Relaxed structures: Zn2SnSiO6

In Zn2SnSiO6, a fraction x of the Zn atoms was replaced by Mg. Every composition used one cell of 20 atoms with 4 of these sites, and the atoms and the lattice relaxed.

MgZnSnSiO6 (R3), relaxed in PBEsol (VASP):
{"group": "R3", "cell": {"a": 5.071, "c": 13.71}, "sites": [["Mg", "3a", 0, 0, 0.3618], ["O", "9b", 0.0012, 0.7205, 0.2447], ["O", "9b", 0.0458, 0.3515, 0.757], ["Si", "3a", 0, 0, 0.1549], ["Sn", "3a", 0, 0, 0.848], ["Zn", "3a", 0, 0, 0.6302]]}
